Relaxed structures: La2ScAlO6

In La2ScAlO6, every Sc atom was replaced by Y or Lu. Each began in the structure of La2ScAlO6, and the atoms and the lattice relaxed within its symmetry.

La2YAlO6 (R-3), held on the lattice of La2ScAlO6, relaxed in PBE (VASP):
{"group": "R-3", "cell": {"a": 5.615, "c": 13.534}, "sites": [["Al", "3b", 0, 0, 0.5], ["La", "6c", 0, 0, 0.2538], ["O", "18f", 0.0292, 0.5983, 0.2465], ["Y", "3a", 0, 0, 0]]}
